Relaxed structures: Ca2Ga2Al5

In Ca2Ga2Al5, one Ga atom in 8 was replaced by Si or Sn. All runs used one cell of 36 atoms, in which the atoms and the lattice relaxed.

Ca2Ga2Al5 (P4/mmm), relaxed in r2SCAN+SOC:
{"group": "P4/mmm", "cell": {"a": 4.178, "c": 10.166}, "sites": [["Al", "1c", 0.5, 0.5, 0], ["Al", "4i", 0, 0.5, 0.2225], ["Ca", "1a", 0, 0, 0], ["Ca", "1b", 0, 0, 0.5], ["Ga", "2h", 0.5, 0.5, 0.3803]]}

Ca2Ga2Al5 (P4/mmm), relaxed in HSE06:
{"group": "P4/mmm", "cell": {"a": 4.197, "c": 10.215}, "sites": [["Al", "1c", 0.5, 0.5, 0], ["Al", "4i", 0, 0.5, 0.2225], ["Ca", "1a", 0, 0, 0], ["Ca", "1b", 0, 0, 0.5], ["Ga", "2h", 0.5, 0.5, 0.38]]}

Si substituting for Ga in Ca2Ga2Al5 (P4/mmm), 1 in 8, relaxed in r2SCAN:
{"group": "I4mm", "cell": {"a": 8.351, "c": 20.275}, "sites": [["Al", "2a", 0, 0, 0.2557], ["Al", "2a", 0, 0, 0.7461], ["Al", "4b", 0, 0.5, 0.2465], ["Al", "8d", 0, 0.249, 0.362], ["Al", "8d", 0, 0.2499, 0.6384], ["Al", "8d", 0, 0.25, 0.8616], ["Al", "8d", 0, 0.2502, 0.1391], ["Ca", "8c", 0.2497, 0.2497, 0.4997], ["Ca", "8c", 0.25, 0.25, 0.7505], ["Ga", "2a", 0, 0, 0.0604], ["Ga", "2a", 0, 0, 0.5591], ["Ga", "2a", 0, 0, 0.9403], ["Ga", "4b", 0, 0.5, 0.0599], ["Ga", "4b", 0, 0.5, 0.4402], ["Si", "2a", 0, 0, 0.4401]]}

Si substituting for Ga in Ca2Ga2Al5 (P4/mmm), 1 in 8, relaxed in PBEsol:
{"group": "I4mm", "cell": {"a": 8.309, "c": 20.184}, "sites": [["Al", "2a", 0, 0, 0.2528], ["Al", "2a", 0, 0, 0.7476], ["Al", "4b", 0, 0.5, 0.2484], ["Al", "8d", 0, 0.249, 0.3614], ["Al", "8d", 0, 0.25, 0.6389], ["Al", "8d", 0, 0.25, 0.1395], ["Al", "8d", 0, 0.2501, 0.8611], ["Ca", "8c", 0.2493, 0.2493, 0.4995], ["Ca", "8c", 0.2499, 0.2499, 0.7504], ["Ga", "2a", 0, 0, 0.0601], ["Ga", "2a", 0, 0, 0.559], ["Ga", "2a", 0, 0, 0.9403], ["Ga", "4b", 0, 0.5, 0.0599], ["Ga", "4b", 0, 0.5, 0.4404], ["Si", "2a", 0, 0, 0.44]]}

Si substituting for Ga in Ca2Ga2Al5 (P4/mmm), 1 in 8, relaxed in HSE06:
{"group": "I4mm", "cell": {"a": 8.386, "c": 20.378}, "sites": [["Al", "2a", 0, 0, 0.2564], ["Al", "2a", 0, 0, 0.7457], ["Al", "4b", 0, 0.5, 0.2461], ["Al", "8d", 0, 0.2489, 0.3622], ["Al", "8d", 0, 0.2497, 0.6382], ["Al", "8d", 0, 0.25, 0.1392], ["Al", "8d", 0, 0.2502, 0.8617], ["Ca", "8c", 0.2495, 0.2495, 0.4996], ["Ca", "8c", 0.25, 0.25, 0.7505], ["Ga", "2a", 0, 0, 0.0605], ["Ga", "2a", 0, 0, 0.559], ["Ga", "2a", 0, 0, 0.9402], ["Ga", "4b", 0, 0.5, 0.0601], ["Ga", "4b", 0, 0.5, 0.4402], ["Si", "2a", 0, 0, 0.4399]]}

Sn substituting for Ga in Ca2Ga2Al5 (P4/mmm), 1 in 8, relaxed in r2SCAN:
{"group": "I4mm", "cell": {"a": 8.392, "c": 20.538}, "sites": [["Al", "2a", 0, 0, 0.2542], ["Al", "2a", 0, 0, 0.7661], ["Al", "4b", 0, 0.5, 0.2401], ["Al", "8d", 0, 0.2487, 0.1383], ["Al", "8d", 0, 0.2507, 0.8627], ["Al", "8d", 0, 0.256, 0.6387], ["Al", "8d", 0, 0.2618, 0.3567], ["Ca", "8c", 0.2465, 0.2465, 0.0022], ["Ca", "8c", 0.2484, 0.2484, 0.7493], ["Ga", "2a", 0, 0, 0.0603], ["Ga", "2a", 0, 0, 0.5678], ["Ga", "2a", 0, 0, 0.9408], ["Ga", "4b", 0, 0.5, 0.059], ["Ga", "4b", 0, 0.5, 0.4403], ["Sn", "2a", 0, 0, 0.4408]]}

Sn substituting for Ga in Ca2Ga2Al5 (P4/mmm), 1 in 8, relaxed in PBEsol:
{"group": "I4mm", "cell": {"a": 8.349, "c": 20.389}, "sites": [["Al", "2a", 0, 0, 0.2525], ["Al", "2a", 0, 0, 0.7538], ["Al", "4b", 0, 0.5, 0.2448], ["Al", "8d", 0, 0.249, 0.1392], ["Al", "8d", 0, 0.2497, 0.8613], ["Al", "8d", 0, 0.2543, 0.6401], ["Al", "8d", 0, 0.2613, 0.3565], ["Ca", "8c", 0.2466, 0.2466, 0.0024], ["Ca", "8c", 0.2493, 0.2493, 0.7494], ["Ga", "2a", 0, 0, 0.0601], ["Ga", "2a", 0, 0, 0.567], ["Ga", "2a", 0, 0, 0.9404], ["Ga", "4b", 0, 0.5, 0.0596], ["Ga", "4b", 0, 0.5, 0.4406], ["Sn", "2a", 0, 0, 0.4408]]}

Sn substituting for Ga in Ca2Ga2Al5 (P4/mmm), 1 in 8, relaxed in r2SCAN+SOC:
{"group": "I4mm", "cell": {"a": 8.391, "c": 20.54}, "sites": [["Al", "2a", 0, 0, 0.2543], ["Al", "2a", 0, 0, 0.7659], ["Al", "4b", 0, 0.5, 0.2401], ["Al", "8d", 0, 0.2488, 0.1383], ["Al", "8d", 0, 0.2507, 0.8626], ["Al", "8d", 0, 0.2559, 0.6386], ["Al", "8d", 0, 0.2618, 0.3567], ["Ca", "8c", 0.2466, 0.2466, 0.0022], ["Ca", "8c", 0.2484, 0.2484, 0.7493], ["Ga", "2a", 0, 0, 0.0603], ["Ga", "2a", 0, 0, 0.5677], ["Ga", "2a", 0, 0, 0.9408], ["Ga", "4b", 0, 0.5, 0.059], ["Ga", "4b", 0, 0.5, 0.4403], ["Sn", "2a", 0, 0, 0.4408]]}

Sn substituting for Ga in Ca2Ga2Al5 (P4/mmm), 1 in 8, relaxed in HSE06:
{"group": "I4mm", "cell": {"a": 8.425, "c": 20.654}, "sites": [["Al", "2a", 0, 0, 0.2563], ["Al", "2a", 0, 0, 0.7666], ["Al", "4b", 0, 0.5, 0.2388], ["Al", "8d", 0, 0.248, 0.1383], ["Al", "8d", 0, 0.2515, 0.8628], ["Al", "8d", 0, 0.2547, 0.6386], ["Al", "8d", 0, 0.2624, 0.3569], ["Ca", "8c", 0.2468, 0.2468, 0.002], ["Ca", "8c", 0.2483, 0.2483, 0.7494], ["Ga", "2a", 0, 0, 0.0602], ["Ga", "2a", 0, 0, 0.567], ["Ga", "2a", 0, 0, 0.9405], ["Ga", "4b", 0, 0.5, 0.0594], ["Ga", "4b", 0, 0.5, 0.4405], ["Sn", "2a", 0, 0, 0.4402]]}
